SbB2N3 (Fmm2)

This crystal was modelled from AlB2N3 (Fmm2; itself made from BN by substitution) by replacing Al by Sb.

How was it computed?
rev-vdW-DF2: plane-wave DFT (VASP), gave the structure
LDA: plane-wave DFT (ABINIT), at the rev-vdW-DF2 geometry

Computing times, on virtual CPUs of a shared server
Method | k-points | One run
rev-vdW-DF2 (VASP) | 11×11×11 | not given
LDA (ABINIT) | 11×11×11 | 13 min on 6 CPUs
One run is the wall time to compute the 6-atom cell from scratch, at fixed geometry with those k-points, plus any analysis of its bands, orbitals and charges, which differs between methods.

A machine-learned potential finds that this structure, once disturbed, distorts and gains at least 103 meV per atom. The density of states is a broadened average over interpolated bands, and can be 20% or more from the value at the Fermi level itself.

Where are the atoms?
The crystal is orthorhombic (Fmm2). Its primitive cell in POSCAR format:
SbB2N3
1.0
0 4.379 2.5233
3.0667 0 2.5233
3.0667 4.379 0
B N Sb
2 3 1
Direct
0.0063 0.6629 0.3371
0.6629 0.0063 0.9937
0.7896 0.3296 0.6704
0.8197 0.8197 0.1803
0.3296 0.7896 0.2104
0.392 0.392 0.608

What does the calculation predict?
Property | rev-vdW-DF2 | LDA
Band gap (eV) | 0.02 | 0.00
Formation energy (eV/atom) | −0.291 | n/a
Volume per atom (Å³) | 11.29 | n/a
Density of states at E_F (states/eV per atom) | n/a | 0.07